Relaxed structures: MoPd3

Shear strain was applied to MoPd3 between [1-100] and [11-20]. The strain is the decrease of the right angle between them, in hundredths of a radian. Indices refer to the conventional cell of the ordered crystal (R-3m). On the cubic axes of the simpler crystal in which Mo and Pd aren't told apart, [11-20] is of the type <110> and [1-100] is of the type <211>. Only the atoms relaxed in the strained cells.

MoPd3 (R-3m), relaxed in OFR2 (VASP):
{"group": "R-3m", "cell": {"a": 2.75, "c": 27.005}, "sites": [["Mo", "3a", 0, 0, 0], ["Pd", "3b", 0, 0, 0.5], ["Pd", "6c", 0, 0, 0.2517]]}

MoPd3 (R-3m), relaxed in LDA (SIESTA):
{"group": "R-3m", "cell": {"a": 2.725, "c": 26.718}, "sites": [["Mo", "3a", 0, 0, 0], ["Pd", "3b", 0, 0, 0.5], ["Pd", "6c", 0, 0, 0.2514]]}

MoPd3 (R-3m), +2.25% shear strain between [1-100] and [11-20], relaxed in r2SCAN (our DFT code):
{"group": "P-1", "cell": {"a": 2.738, "b": 2.765, "c": 9.194, "alpha": 81.47, "beta": 81.49, "gamma": 60.97}, "sites": [["Mo", "1a", 0, 0, 0], ["Pd", "1h", 0.5, 0.5, 0.5], ["Pd", "2i", 0.2517, 0.2557, 0.2443]]}

MoPd3 (R-3m), +2.25% shear strain between [1-100] and [11-20], relaxed in PBEsol (our DFT code):
{"group": "P-1", "cell": {"a": 2.72, "b": 2.747, "c": 9.114, "alpha": 81.45, "beta": 81.48, "gamma": 60.97}, "sites": [["Mo", "1a", 0, 0, 0], ["Pd", "1h", 0.5, 0.5, 0.5], ["Pd", "2i", 0.2515, 0.2553, 0.2449]]}

MoPd3 (R-3m), +2.25% shear strain between [1-100] and [11-20], relaxed in r2SCAN+rVV10 (our DFT code):
{"group": "P-1", "cell": {"a": 2.727, "b": 2.754, "c": 9.158, "alpha": 81.46, "beta": 81.49, "gamma": 60.97}, "sites": [["Mo", "1a", 0, 0, 0], ["Pd", "1h", 0.5, 0.5, 0.5], ["Pd", "2i", 0.2517, 0.2552, 0.2449]]}

MoPd3 (R-3m), +2.25% shear strain between [1-100] and [11-20], relaxed in LDA (SIESTA):
{"group": "P-1", "cell": {"a": 2.698, "b": 2.725, "c": 9.042, "alpha": 81.45, "beta": 81.48, "gamma": 60.97}, "sites": [["Mo", "1a", 0, 0, 0], ["Pd", "1h", 0.5, 0.5, 0.5], ["Pd", "2i", 0.2512, 0.2549, 0.2457]]}

MoPd3 (R-3m), +4.5% shear strain between [1-100] and [11-20], relaxed in r2SCAN (our DFT code):
{"group": "P-1", "cell": {"a": 2.711, "b": 2.765, "c": 9.192, "alpha": 81.57, "beta": 81.64, "gamma": 61.95}, "sites": [["Mo", "1a", 0, 0, 0], ["Pd", "1h", 0.5, 0.5, 0.5], ["Pd", "2i", 0.2521, 0.2593, 0.2442]]}

MoPd3 (R-3m), +4.5% shear strain between [1-100] and [11-20], relaxed in PBEsol (our DFT code):
{"group": "P-1", "cell": {"a": 2.693, "b": 2.747, "c": 9.111, "alpha": 81.56, "beta": 81.62, "gamma": 61.95}, "sites": [["Mo", "1a", 0, 0, 0], ["Pd", "1h", 0.5, 0.5, 0.5], ["Pd", "2i", 0.2516, 0.2586, 0.2448]]}

MoPd3 (R-3m), +4.5% shear strain between [1-100] and [11-20], relaxed in r2SCAN+rVV10 (our DFT code):
{"group": "P-1", "cell": {"a": 2.701, "b": 2.755, "c": 9.155, "alpha": 81.57, "beta": 81.63, "gamma": 61.95}, "sites": [["Mo", "1a", 0, 0, 0], ["Pd", "1h", 0.5, 0.5, 0.5], ["Pd", "2i", 0.2518, 0.2585, 0.2448]]}

MoPd3 (R-3m), +4.5% shear strain between [1-100] and [11-20], relaxed in LDA (SIESTA):
{"group": "P-1", "cell": {"a": 2.672, "b": 2.725, "c": 9.039, "alpha": 81.56, "beta": 81.62, "gamma": 61.95}, "sites": [["Mo", "1a", 0, 0, 0], ["Pd", "1h", 0.5, 0.5, 0.5], ["Pd", "2i", 0.2507, 0.2584, 0.2456]]}

MoPd3 (R-3m), +6.75% shear strain between [1-100] and [11-20], relaxed in r2SCAN (our DFT code):
{"group": "P-1", "cell": {"a": 2.684, "b": 2.766, "c": 9.189, "alpha": 81.68, "beta": 81.78, "gamma": 62.93}, "sites": [["Mo", "1a", 0, 0, 0], ["Pd", "1h", 0.5, 0.5, 0.5], ["Pd", "2i", 0.2523, 0.2619, 0.2442]]}

MoPd3 (R-3m), +6.75% shear strain between [1-100] and [11-20], relaxed in PBEsol (our DFT code):
{"group": "P-1", "cell": {"a": 2.667, "b": 2.748, "c": 9.109, "alpha": 81.66, "beta": 81.76, "gamma": 62.93}, "sites": [["Mo", "1a", 0, 0, 0], ["Pd", "1h", 0.5, 0.5, 0.5], ["Pd", "2i", 0.2516, 0.261, 0.2448]]}

MoPd3 (R-3m), +6.75% shear strain between [1-100] and [11-20], relaxed in r2SCAN+rVV10 (our DFT code):
{"group": "P-1", "cell": {"a": 2.674, "b": 2.756, "c": 9.153, "alpha": 81.68, "beta": 81.78, "gamma": 62.93}, "sites": [["Mo", "1a", 0, 0, 0], ["Pd", "1h", 0.5, 0.5, 0.5], ["Pd", "2i", 0.2521, 0.261, 0.2447]]}

MoPd3 (R-3m), +6.75% shear strain between [1-100] and [11-20], relaxed in OFR2 (VASP):
{"group": "P-1", "cell": {"a": 2.67, "b": 2.751, "c": 9.133, "alpha": 81.68, "beta": 81.77, "gamma": 62.93}, "sites": [["Mo", "1a", 0, 0, 0], ["Pd", "1h", 0.5, 0.5, 0.5], ["Pd", "2i", 0.2518, 0.2615, 0.2448]]}

MoPd3 (R-3m), +6.75% shear strain between [1-100] and [11-20], relaxed in HSE06 (our DFT code):
{"group": "P-1", "cell": {"a": 2.676, "b": 2.758, "c": 9.163, "alpha": 81.68, "beta": 81.78, "gamma": 62.93}, "sites": [["Mo", "1a", 0, 0, 0], ["Pd", "1h", 0.5, 0.5, 0.5], ["Pd", "2i", 0.252, 0.2618, 0.2431]]}

MoPd3 (R-3m), +6.75% shear strain between [1-100] and [11-20], relaxed in LDA (SIESTA):
{"group": "P-1", "cell": {"a": 2.645, "b": 2.726, "c": 9.037, "alpha": 81.66, "beta": 81.76, "gamma": 62.93}, "sites": [["Mo", "1a", 0, 0, 0], ["Pd", "1h", 0.5, 0.5, 0.5], ["Pd", "2i", 0.2509, 0.2609, 0.2455]]}
